Relaxed structures: ZrWC2

In ZrWC2, every W atom was replaced by Mo or Hf. Each began in the structure of ZrWC2, and the atoms and the lattice relaxed within its symmetry.

ZrMoC2 (P-6m2), relaxed in PBEsol (VASP):
{"group": "P-6m2", "cell": {"a": 3.1, "c": 5.376}, "sites": [["C", "2i", "2/3", "1/3", 0.2721], ["Mo", "1d", "1/3", "2/3", 0.5], ["Zr", "1a", 0, 0, 0]]}

ZrMoC2 (P-6m2), relaxed in LDA (ABINIT):
{"group": "P-6m2", "cell": {"a": 3.082, "c": 5.35}, "sites": [["C", "2i", "2/3", "1/3", 0.272], ["Mo", "1d", "1/3", "2/3", 0.5], ["Zr", "1a", 0, 0, 0]]}

ZrHfC2 (P-6m2), relaxed in PBEsol (VASP):
{"group": "P-6m2", "cell": {"a": 3.328, "c": 5.189}, "sites": [["C", "2i", "2/3", "1/3", 0.2551], ["Hf", "1d", "1/3", "2/3", 0.5], ["Zr", "1a", 0, 0, 0]]}

ZrHfC2 (P-6m2), relaxed in LDA (ABINIT):
{"group": "P-6m2", "cell": {"a": 3.302, "c": 5.153}, "sites": [["C", "2i", "2/3", "1/3", 0.2562], ["Hf", "1d", "1/3", "2/3", 0.5], ["Zr", "1a", 0, 0, 0]]}

ZrHfC2 (P-6m2), held on the lattice of ZrWC2, relaxed in PBEsol (VASP):
{"group": "P-6m2", "cell": {"a": 3.099, "c": 5.395}, "sites": [["C", "2i", "2/3", "1/3", 0.2536], ["Hf", "1d", "1/3", "2/3", 0.5], ["Zr", "1a", 0, 0, 0]]}

ZrHfC2 (P-6m2), held on the lattice of ZrWC2, relaxed in LDA (ABINIT):
{"group": "P-6m2", "cell": {"a": 3.078, "c": 5.366}, "sites": [["C", "2i", "2/3", "1/3", 0.2545], ["Hf", "1d", "1/3", "2/3", 0.5], ["Zr", "1a", 0, 0, 0]]}
